Relaxed structures: Ta2W4Mo

Films of Ta2W4Mo with (010) faces were cut to different thicknesses. Each has the bulk's composition, and bare surfaces. Indices refer to the conventional cell of the ordered crystal (Cm). The in-plane lattice was held at the bulk's, and all atoms relaxed.

The (010) surface of Ta2W4Mo (Cm), 4.5 Å film, relaxed in r2SCAN:
14
Lattice="18.2725 -0.0004 0 -0.1363 2.7731 0 0 0 15.247" pbc="T T F"
Ta 3.894 0.216 6.374
Ta 9.119 1.407 6.416
W 6.435 2.19 6.46
Mo 1.177 1.008 6.636
W 11.787 0.566 6.681
W 16.839 1.727 6.736
W 14.227 2.591 6.74
W 7.771 0.341 8.511
W 5.159 1.204 8.507
W 2.582 1.953 8.565
Mo 10.245 2.394 8.611
Ta 0.051 0.02 8.831
W 15.64 0.804 8.787
Ta 12.962 1.602 8.873

The (010) surface of Ta2W4Mo (Cm), 4.5 Å film, relaxed in PBEsol:
14
Lattice="18.1696 0 0 -0.1355 2.7589 0 0 0 15.247" pbc="T T F"
Ta 3.864 0.21 6.393
Ta 9.066 1.398 6.422
W 6.395 2.177 6.466
W 11.722 0.57 6.679
Mo 1.171 0.999 6.656
W 16.749 1.723 6.744
W 14.153 2.579 6.744
W 7.732 0.344 8.503
W 5.136 1.199 8.503
W 2.569 1.949 8.568
Mo 10.188 2.379 8.591
Ta 0.049 0.019 8.825
W 15.547 0.798 8.781
Ta 12.881 1.589 8.853

The (010) surface of Ta2W4Mo (Cm), 6.7 Å film, relaxed in r2SCAN:
21
Lattice="18.2725 -0.0004 0 -0.1363 2.7731 0 0 0 17.4937" pbc="T T F"
Ta 3.907 0.238 6.486
Ta 9.09 1.402 6.473
W 14.236 2.565 6.541
W 11.743 0.558 6.561
Mo 1.235 1.005 6.581
W 16.831 1.736 6.563
W 6.434 2.199 6.616
Ta 18.255 0.004 8.747
W 7.828 0.373 8.747
W 15.621 0.782 8.747
W 5.153 1.23 8.747
Ta 12.987 1.574 8.747
W 2.522 1.965 8.747
Mo 10.321 2.396 8.747
W 11.743 0.558 10.932
Mo 1.235 1.005 10.912
W 16.831 1.736 10.931
W 6.434 2.199 10.878
Ta 3.907 0.238 11.008
Ta 9.09 1.402 11.021
W 14.236 2.565 10.953

The (010) surface of Ta2W4Mo (Cm), 6.7 Å film, relaxed in PBEsol:
21
Lattice="18.1696 0 0 -0.1355 2.7589 0 0 0 17.4937" pbc="T T F"
Ta 3.88 0.231 6.501
Ta 9.037 1.397 6.496
W 11.676 0.557 6.575
Mo 1.228 0.995 6.596
W 16.745 1.732 6.574
W 6.394 2.187 6.628
W 14.157 2.554 6.555
Ta 18.154 0.002 8.747
W 7.785 0.378 8.747
W 15.533 0.778 8.747
W 5.121 1.22 8.747
Ta 12.911 1.566 8.747
W 2.507 1.956 8.747
Mo 10.264 2.383 8.747
W 11.676 0.557 10.918
Mo 1.228 0.995 10.897
W 16.745 1.732 10.92
W 6.394 2.187 10.866
W 14.157 2.554 10.939
Ta 3.88 0.231 10.992
Ta 9.037 1.397 10.998

The (010) surface of Ta2W4Mo (Cm), 9.0 Å film, relaxed in r2SCAN:
28
Lattice="18.2725 -0.0004 0 -0.1363 2.7731 0 0 0 19.7403" pbc="T T F"
Ta 3.906 0.227 6.453
Ta 9.097 1.392 6.46
W 11.755 0.561 6.595
Mo 1.217 1.01 6.581
W 16.822 1.751 6.616
W 6.433 2.186 6.556
W 14.244 2.574 6.605
W 7.817 0.375 8.688
W 5.16 1.209 8.679
W 2.515 1.951 8.7
Mo 10.325 2.398 8.728
Ta 18.259 0.011 8.765
W 15.623 0.793 8.798
Ta 12.984 1.586 8.784
W 6.418 2.18 10.943
Ta 3.916 0.2 10.956
W 11.72 0.564 11.04
Mo 1.257 1.012 11.013
Ta 9.055 1.398 10.975
W 16.886 1.761 11.053
W 14.228 2.595 11.061
W 7.754 0.364 13.125
W 5.176 1.187 13.135
W 2.55 1.948 13.146
W 15.637 0.799 13.184
Mo 10.285 2.396 13.159
Ta 0.029 0.006 13.281
Ta 12.975 1.613 13.287

The (010) surface of Ta2W4Mo (Cm), 9.0 Å film, relaxed in PBEsol:
28
Lattice="18.1696 0 0 -0.1355 2.7589 0 0 0 19.7403" pbc="T T F"
Ta 3.877 0.221 6.477
Ta 9.047 1.387 6.483
W 11.69 0.566 6.608
Mo 1.209 0.996 6.604
W 16.734 1.745 6.63
W 6.395 2.175 6.575
W 14.166 2.562 6.62
W 7.775 0.377 8.695
W 5.129 1.2 8.689
W 2.501 1.944 8.711
Mo 10.267 2.383 8.733
Ta 18.158 0.009 8.775
W 15.535 0.789 8.805
Ta 12.909 1.578 8.788
W 6.382 2.169 10.935
Ta 3.891 0.199 10.953
W 11.653 0.565 11.029
Mo 1.25 1.004 11.007
Ta 9.006 1.389 10.966
W 16.792 1.757 11.045
W 14.146 2.579 11.051
W 7.717 0.365 13.11
W 5.149 1.183 13.121
W 2.538 1.945 13.133
Mo 10.226 2.376 13.136
W 15.547 0.796 13.166
Ta 0.03 0.007 13.258
Ta 12.894 1.601 13.263

The (010) surface of Ta2W4Mo (Cm), 11.2 Å film, relaxed in r2SCAN:
35
Lattice="18.2725 -0.0004 0 -0.1363 2.7731 0 0 0 21.987" pbc="T T F"
Ta 3.926 0.236 6.467
Ta 9.073 1.394 6.453
W 11.729 0.548 6.562
Mo 1.246 1.016 6.571
W 16.833 1.747 6.573
W 6.432 2.195 6.579
W 14.238 2.563 6.556
Ta 18.264 0.012 8.737
W 7.812 0.376 8.723
W 15.624 0.787 8.745
W 5.161 1.218 8.725
Ta 12.982 1.577 8.739
W 2.525 1.952 8.718
Mo 10.316 2.399 8.719
Ta 3.917 0.216 10.993
W 11.71 0.549 10.993
Mo 1.263 1.017 10.993
Ta 9.056 1.398 10.993
W 16.87 1.768 10.993
W 6.423 2.19 10.993
W 14.234 2.573 10.993
W 15.624 0.787 13.242
Ta 12.982 1.577 13.248
Ta 18.264 0.012 13.25
W 7.812 0.376 13.264
W 5.161 1.218 13.262
W 2.525 1.952 13.269
Mo 10.316 2.399 13.268
W 11.729 0.548 15.425
Mo 1.246 1.016 15.415
W 16.833 1.747 15.414
W 6.432 2.195 15.408
W 14.238 2.563 15.431
Ta 3.926 0.236 15.52
Ta 9.073 1.394 15.534

The (010) surface of Ta2W4Mo (Cm), 11.2 Å film, relaxed in PBEsol:
35
Lattice="18.1696 0 0 -0.1355 2.7589 0 0 0 21.987" pbc="T T F"
Ta 3.899 0.23 6.494
Ta 9.022 1.389 6.484
W 11.665 0.549 6.587
Mo 1.237 1.007 6.6
W 16.745 1.741 6.594
W 6.394 2.183 6.605
W 14.158 2.552 6.578
Ta 18.163 0.011 8.749
W 7.77 0.377 8.737
W 5.131 1.209 8.738
W 2.51 1.947 8.731
Mo 10.257 2.383 8.732
W 15.536 0.783 8.756
Ta 12.907 1.569 8.751
Ta 3.891 0.214 10.993
W 11.645 0.551 10.993
Mo 1.255 1.008 10.993
Ta 9.008 1.39 10.993
W 16.776 1.762 10.993
W 6.386 2.179 10.993
W 14.153 2.558 10.993
Ta 18.163 0.011 13.238
W 7.77 0.377 13.25
W 15.536 0.783 13.231
W 5.131 1.209 13.249
Ta 12.907 1.569 13.236
W 2.51 1.947 13.256
Mo 10.257 2.383 13.255
W 11.665 0.549 15.4
Mo 1.237 1.007 15.387
W 16.745 1.741 15.392
W 6.394 2.183 15.382
W 14.158 2.552 15.409
Ta 3.899 0.23 15.493
Ta 9.022 1.389 15.503
